Relaxed structures: MgPd2Zn

One point defect at a time was put into MgPd2Zn: Zn vacancy; Pd vacancy; N interstitial. The perfect cell has 32 atoms. Its lattice was held, and the atoms relaxed.

MgPd2Zn (I4/mmm), relaxed in r2SCAN:
{"group": "I4/mmm", "cell": {"a": 4.158, "c": 6.79}, "sites": [["Mg", "2a", 0, 0, 0], ["Pd", "4d", 0, 0.5, 0.25], ["Zn", "2b", 0, 0, 0.5]]}

MgPd2Zn (I4/mmm), relaxed in PBEsol:
{"group": "I4/mmm", "cell": {"a": 4.123, "c": 6.809}, "sites": [["Mg", "2a", 0, 0, 0], ["Pd", "4d", 0, 0.5, 0.25], ["Zn", "2b", 0, 0, 0.5]]}

MgPd2Zn (I4/mmm), relaxed in r2SCAN+SOC:
{"group": "I4/mmm", "cell": {"a": 4.159, "c": 6.784}, "sites": [["Mg", "2a", 0, 0, 0], ["Pd", "4d", 0, 0.5, 0.25], ["Zn", "2b", 0, 0, 0.5]]}

A neutral Zn vacancy in MgPd2Zn (I4/mmm), 32-atom cell, relaxed in r2SCAN:
{"group": "I4/mmm", "cell": {"a": 8.315, "c": 13.58}, "sites": [["Mg", "4d", 0, 0.5, 0.25], ["Mg", "4e", 0, 0, 0.2521], ["Mg", "8h", 0.2408, 0.2408, 0], ["Pd", "16n", 0, 0.2501, 0.3778], ["Pd", "16n", 0, 0.2505, 0.1288], ["Zn", "2b", 0, 0, 0.5], ["Zn", "4c", 0, 0.5, 0], ["Zn", "8f", 0.25, 0.25, 0.25]]}

A neutral Zn vacancy in MgPd2Zn (I4/mmm), 32-atom cell, relaxed in PBEsol:
{"group": "I4/mmm", "cell": {"a": 8.246, "c": 13.618}, "sites": [["Mg", "4d", 0, 0.5, 0.25], ["Mg", "4e", 0, 0, 0.2522], ["Mg", "8h", 0.2403, 0.2403, 0], ["Pd", "16n", 0, 0.2502, 0.3779], ["Pd", "16n", 0, 0.2504, 0.1289], ["Zn", "2b", 0, 0, 0.5], ["Zn", "4c", 0, 0.5, 0], ["Zn", "8f", 0.25, 0.25, 0.25]]}

A neutral Zn vacancy in MgPd2Zn (I4/mmm), 32-atom cell, relaxed in r2SCAN+SOC:
{"group": "I4/mmm", "cell": {"a": 8.318, "c": 13.567}, "sites": [["Mg", "4d", 0, 0.5, 0.25], ["Mg", "4e", 0, 0, 0.252], ["Mg", "8h", 0.241, 0.241, 0], ["Pd", "16n", 0, 0.2501, 0.3778], ["Pd", "16n", 0, 0.2506, 0.1287], ["Zn", "2b", 0, 0, 0.5], ["Zn", "4c", 0, 0.5, 0], ["Zn", "8f", 0.25, 0.25, 0.25]]}

A neutral Pd vacancy in MgPd2Zn (I4/mmm), 32-atom cell, relaxed in r2SCAN:
{"group": "I-4m2", "cell": {"a": 8.315, "c": 13.58}, "sites": [["Mg", "8i", 0, 0.2392, 0.8803], ["Mg", "8i", 0, 0.2503, 0.3748], ["Pd", "2b", 0, 0, 0.5], ["Pd", "2c", 0, 0.5, 0.25], ["Pd", "2d", 0, 0.5, 0.75], ["Pd", "4e", 0, 0, 0.2514], ["Pd", "4f", 0, 0.5, 0.5011], ["Pd", "8g", 0.2479, 0.2479, 0.5], ["Pd", "8h", 0.2492, 0.2508, 0.75], ["Zn", "8i", 0, 0.2522, 0.6255], ["Zn", "8i", 0, 0.2524, 0.1244]]}

A neutral Pd vacancy in MgPd2Zn (I4/mmm), 32-atom cell, relaxed in PBEsol:
{"group": "I-4m2", "cell": {"a": 8.246, "c": 13.618}, "sites": [["Mg", "8i", 0, 0.2386, 0.3806], ["Mg", "8i", 0, 0.2503, 0.8746], ["Pd", "2a", 0, 0, 0], ["Pd", "2c", 0, 0.5, 0.25], ["Pd", "2d", 0, 0.5, 0.75], ["Pd", "4e", 0, 0, 0.2488], ["Pd", "4f", 0, 0.5, 0.0012], ["Pd", "8g", 0.2474, 0.2474, 0], ["Pd", "8h", 0.249, 0.251, 0.25], ["Zn", "8i", 0, 0.2524, 0.1256], ["Zn", "8i", 0, 0.2528, 0.6245]]}

A neutral Pd vacancy in MgPd2Zn (I4/mmm), 32-atom cell, relaxed in r2SCAN+SOC:
{"group": "I-4m2", "cell": {"a": 8.318, "c": 13.567}, "sites": [["Mg", "8i", 0, 0.2496, 0.1248], ["Mg", "8i", 0, 0.261, 0.6304], ["Pd", "2a", 0, 0, 0], ["Pd", "2b", 0, 0, 0.5], ["Pd", "2c", 0, 0.5, 0.25], ["Pd", "4e", 0, 0, 0.2512], ["Pd", "4f", 0, 0.5, 0.0015], ["Pd", "8g", 0.2492, 0.2492, 0.5], ["Pd", "8h", 0.2479, 0.2521, 0.25], ["Zn", "8i", 0, 0.2477, 0.8744], ["Zn", "8i", 0, 0.2477, 0.3755]]}

A neutral N interstitial in MgPd2Zn (I4/mmm), 32-atom cell, relaxed in r2SCAN:
{"group": "Immm", "cell": {"a": 8.315, "b": 8.315, "c": 13.58}, "sites": [["Mg", "4e", 0.2454, 0, 0], ["Mg", "4f", 0.2486, 0, 0.5], ["Mg", "8l", 0, 0.2602, 0.2538], ["N", "2a", 0, 0, 0], ["Pd", "4i", 0, 0, 0.154], ["Pd", "4i", 0, 0, 0.3745], ["Pd", "4j", 0, 0.5, 0.1206], ["Pd", "4j", 0, 0.5, 0.3803], ["Pd", "16o", 0.2494, 0.2485, 0.1272], ["Zn", "4g", 0, 0.2475, 0], ["Zn", "4h", 0, 0.249, 0.5], ["Zn", "8m", 0.2428, 0.5, 0.2456]]}

A neutral N interstitial in MgPd2Zn (I4/mmm), 32-atom cell, relaxed in PBEsol:
{"group": "Immm", "cell": {"a": 8.246, "b": 8.246, "c": 13.618}, "sites": [["Mg", "4e", 0.2475, 0.5, 0.5], ["Mg", "4f", 0.2476, 0.5, 0], ["Mg", "8l", 0, 0.2401, 0.2467], ["N", "2b", 0, 0.5, 0.5], ["Pd", "4i", 0, 0, 0.1202], ["Pd", "4i", 0, 0, 0.3794], ["Pd", "4j", 0, 0.5, 0.127], ["Pd", "4j", 0, 0.5, 0.3485], ["Pd", "16o", 0.2494, 0.2515, 0.3729], ["Zn", "4g", 0, 0.2517, 0], ["Zn", "4h", 0, 0.2512, 0.5], ["Zn", "8m", 0.2432, 0, 0.254]]}

A neutral N interstitial in MgPd2Zn (I4/mmm), 32-atom cell, relaxed in r2SCAN+SOC:
{"group": "Immm", "cell": {"a": 8.318, "b": 8.318, "c": 13.567}, "sites": [["Mg", "4e", 0.2453, 0, 0], ["Mg", "4f", 0.2486, 0, 0.5], ["Mg", "8l", 0, 0.2602, 0.2538], ["N", "2a", 0, 0, 0], ["Pd", "4i", 0, 0, 0.1541], ["Pd", "4i", 0, 0, 0.3746], ["Pd", "4j", 0, 0.5, 0.1205], ["Pd", "4j", 0, 0.5, 0.3804], ["Pd", "16o", 0.2494, 0.2486, 0.1272], ["Zn", "4g", 0, 0.2474, 0], ["Zn", "4h", 0, 0.2488, 0.5], ["Zn", "8m", 0.2428, 0.5, 0.2457]]}
